Magnetic moments of Sc2Co2Ni (Cmce)

The starting structure is that of La2Ni3 (Cmce), with the Ni on one of its sites replaced by Co, and La replaced by Sc.

Method
VASP relaxed the atoms and the lattice in PBE, with PBE PAW potentials (Sc_sv, Co, Ni_pv), a 520 eV cutoff, Gaussian smearing of 0.1 eV and 6×6×2 k-points along the computed cell's own vectors. The spins are collinear and spin–orbit coupling is left out, so no moment has an orbital part. An atom's moment is the part within a sphere round it, so the atoms' moments needn't add up to the cell's. In a test, such moments on V to Ni lay typically 0.2 to 0.4 μB from measured ordered moments. In a test, a search of spin orders like the one below ended with antiparallel spins for three in four known antiferromagnets, and with parallel ones for seven in eight ferromagnets.

Computing times, on virtual CPUs of a shared Intel Xeon server
Method | k-points | Work | Runs | Total CPU time
PBE (VASP) | 6×6×2 | 1 cell of 20 atoms, relaxed | 8 | 8.7 h
A total includes any relaxation, mostly from another method's geometry, and further runs for band edges, spin states, other properties or references, whose cells and meshes can differ.

The PBE formation energy is against the pure elements, each relaxed by the same method, and has no fitted corrections. In a test on known compounds, such values lay typically 0.05 eV per atom from measured enthalpies, and over 0.18 in one case of ten. It doesn't show whether the crystal is stable against other compounds.

Results
Property | Method and value
Net spin moment of the 20-atom cell | PBE gives 0.00 μB
Formation energy | PBE gives −0.315 eV/atom
Volume | PBE gives 15.11 Å³ per atom

In PBE the state given has antiparallel spins that cancel, and no gap or one of under 0.1 eV. Its spins started with sizes of 2.5 μB on Co. The cell was doubled to hold this order. The crystal was first relaxed from a start with parallel spins, and two other patterns of signs were then tried at that geometry. The lower lay 2 meV per atom of Co below the first state, so it was relaxed in its turn and is the one given. The first had parallel spins, with a net moment of 3.68 μB for this cell. So small a difference leaves the true order open. The relaxation kept the symmetry of the atoms and their starting spins. Any distortions of under 0.02 Å were then averaged out.

Structure
The crystal is orthorhombic (Cmce). Its 20-atom cell in extended XYZ format, in Å:
20
Lattice="-4.7969 0 0 -2.3985 4.3929 0 0 0 -14.3372" pbc="T T T"
Sc -4.797 1.368 -10.066
Sc -2.398 3.025 -11.44
Sc -4.797 3.025 -13.65
Sc -2.398 1.368 -7.856
Sc -4.797 1.368 -2.897
Sc -2.398 3.025 -4.271
Sc -4.797 3.025 -6.482
Sc -2.398 1.368 -0.687
Co -3.598 3.458 -8.961
Co -1.199 0.935 -12.545
Co -5.996 3.458 -8.961
Co -3.598 0.935 -12.545
Co -3.598 3.458 -1.792
Co -1.199 0.935 -5.376
Co -5.996 3.458 -1.792
Co -3.598 0.935 -5.376
Ni -2.398 0 -10.753
Ni 0 0 0
Ni -2.398 0 -3.584
Ni 0 0 -7.169

Spin moments in μB, in the same order of atoms:
PBE: −0.10 −0.10 −0.03 −0.03 0.10 0.10 0.03 0.03 0.61 0.61 0.61 0.61 −0.61 −0.61 −0.61 −0.61 0.07 0.00 −0.07 0.00